Relaxed structures: LiCuTa2O6

In LiCuTa2O6, every Li atom was replaced by Ag, In or Hg. Each began in the structure of LiCuTa2O6, and the atoms and the lattice relaxed within its symmetry.

LiCuTa2O6 (R32), relaxed in PBEsol (VASP):
{"group": "R32", "cell": {"a": 5.18, "c": 13.914}, "sites": [["Cu", "3a", 0, 0, 0], ["Li", "3b", 0, 0, 0.5], ["O", "9d", 0, 0.3831, 0], ["O", "9e", 0, 0.6229, 0.5], ["Ta", "6c", 0, 0, 0.2485]]}

InCuTa2O6 (R32), held on the lattice of LiCuTa2O6, relaxed in PBEsol (VASP):
{"group": "R32", "cell": {"a": 5.18, "c": 13.915}, "sites": [["Cu", "3a", 0, 0, 0], ["In", "3b", 0, 0, 0.5], ["O", "9d", 0, 0.3748, 0], ["O", "9e", 0, 0.5264, 0.5], ["Ta", "6c", 0, 0, 0.2533]]}
